Crystal record: Hf2Se5S (Pm)

Hf2Se5S was derived from TiS3 (P21/m) by replacing 83.3% of the S by Se in an ordered pattern, then replacing Ti by Hf.

Method
We optimised the atoms and lattice with plane-wave r2SCAN+D3(BJ) in VASP, keeping the symmetry. We then ran the hybrid HSE06+D3(BJ) (VASP) on the result. For comparison we relaxed it with rev-vdW-DF2 (VASP).

Computing times, on virtual CPUs of a shared Intel Xeon server
Method | k-points | One run
r2SCAN+D3(BJ) (VASP) | 8×12×5 | not given
r2SCAN+D3(BJ) (GPAW) | 8×12×5 | 9.1 min on 8 CPUs
rev-vdW-DF2 (VASP) | 8×12×5 | not given
r2SCAN+rVV10 (VASP) | 8×12×5 | not given
HSE06+D3(BJ) (VASP) | 4×7×3 | not given
HSEsol (VASP) | 4×7×3 | not given
One run is the wall time to compute the 8-atom cell from scratch, at fixed geometry with those k-points, plus any analysis of its bands, orbitals and charges, which differs between methods.

The formation energy's elemental references include the S8 molecule.

Structure
The crystal is monoclinic (Pm). Its primitive cell in JSON:
{"lattice_angstrom": [[5.3504, 0.0, 0.0184], [0.0, 3.6984, 0.0], [-1.2221, 0.0, 9.2626]], "species": ["S", "Se", "Se", "Se", "Se", "Se", "Hf", "Hf"], "fractional": [[0.0294, 0.75, 0.8141], [0.953, 0.25, 0.1719], [0.6221, 0.75, 0.8414], [0.3918, 0.25, 0.1663], [0.7372, 0.75, 0.4476], [0.2639, 0.25, 0.5556], [0.2148, 0.75, 0.3428], [0.7878, 0.25, 0.6603]]}

Properties
Method | Band gap (eV) | Formation energy (eV/atom) | Volume per atom (Å³) | Harmonic-mean hole mass (m_e)
r2SCAN+D3(BJ) | 0.53 | −1.226 | 22.92 | 0.54
HSE06+D3(BJ) | 0.98 | n/a | n/a | n/a
rev-vdW-DF2 | 0.00 | −1.083 | 22.80 | n/a

In r2SCAN+D3(BJ) the gap is indirect; the valence edge is mainly Se p; the conduction edge is mainly Se p.